Relaxed structures: In2AsSb

Shear strain was applied to In2AsSb between [1-100] and [11-20]. The strain is the decrease of the right angle between them, in hundredths of a radian. Indices refer to the conventional cell of the ordered crystal (R3m). On the cubic axes of the simpler crystal in which As and Sb aren't told apart, [11-20] is of the type <110> and [1-100] is of the type <211>. Only the atoms relaxed in the strained cells.

In2AsSb (R3m), relaxed in PBE (our DFT code):
{"group": "R3m", "cell": {"a": 4.537, "c": 22.234}, "sites": [["As", "3a", 0, 0, 0.8747], ["In", "3a", 0, 0, 0.5047], ["In", "3a", 0, 0, 0.9951], ["Sb", "3a", 0, 0, 0.3755]]}

In2AsSb (R3m), relaxed in LDA (CP2K):
{"group": "R3m", "cell": {"a": 4.426, "c": 21.685}, "sites": [["As", "3a", 0, 0, 0.8745], ["In", "3a", 0, 0, 0.5046], ["In", "3a", 0, 0, 0.9953], ["Sb", "3a", 0, 0, 0.3756]]}

In2AsSb (R3m), +1.2% shear strain between [1-100] and [11-20], relaxed in PBE (our DFT code):
4
Lattice="-3.9425 -2.2919 0 3.9153 -2.2448 0 1.3232 2.2762 7.4113" pbc="T T T"
In 0.001 0.007 0.109
As -0.001 -0.004 2.786
In -1.324 -2.273 3.601
Sb 2.62 0.009 6.473

In2AsSb (R3m), +1.2% shear strain between [1-100] and [11-20], relaxed in LDA (CP2K):
4
Lattice="-3.8472 -2.2365 0 3.8206 -2.1905 0 1.2912 2.2212 7.2279" pbc="T T T"
In 0 0.007 0.103
As 0 -0.004 2.721
In -1.292 -2.217 3.513
Sb 2.556 0.009 6.312

In2AsSb (R3m), +2.4% shear strain between [1-100] and [11-20], relaxed in PBE (our DFT code):
4
Lattice="-3.9561 -2.3155 0 3.9017 -2.2212 0 1.3369 2.2841 7.4113" pbc="T T T"
In 0.001 0.013 0.109
As -0.001 -0.009 2.787
In -1.338 -2.277 3.601
Sb 2.62 0.019 6.473

In2AsSb (R3m), +2.4% shear strain between [1-100] and [11-20], relaxed in LDA (CP2K):
4
Lattice="-3.8605 -2.2595 0 3.8073 -2.1675 0 1.3045 2.2288 7.2279" pbc="T T T"
In 0.001 0.013 0.104
As -0.001 -0.009 2.721
In -1.305 -2.22 3.512
Sb 2.557 0.018 6.311

In2AsSb (R3m), +3.6% shear strain between [1-100] and [11-20], relaxed in PBE (our DFT code):
4
Lattice="-3.9697 -2.3391 0 3.8881 -2.1976 0 1.3505 2.2919 7.4113" pbc="T T T"
In 0.001 0.019 0.11
As -0.001 -0.013 2.787
In -1.352 -2.281 3.601
Sb 2.621 0.03 6.473

In2AsSb (R3m), +3.6% shear strain between [1-100] and [11-20], relaxed in r2SCAN (our DFT code):
4
Lattice="-3.9212 -2.3105 0 3.8406 -2.1708 0 1.334 2.2639 7.3218" pbc="T T T"
In 0.001 0.018 0.107
As -0.001 -0.012 2.753
In -1.336 -2.252 3.558
Sb 2.589 0.03 6.394

In2AsSb (R3m), +3.6% shear strain between [1-100] and [11-20], relaxed in LDA (CP2K):
4
Lattice="-3.8737 -2.2825 0 3.7941 -2.1445 0 1.3178 2.2365 7.2279" pbc="T T T"
In 0.001 0.019 0.104
As -0.001 -0.014 2.721
In -1.319 -2.224 3.512
Sb 2.557 0.028 6.311
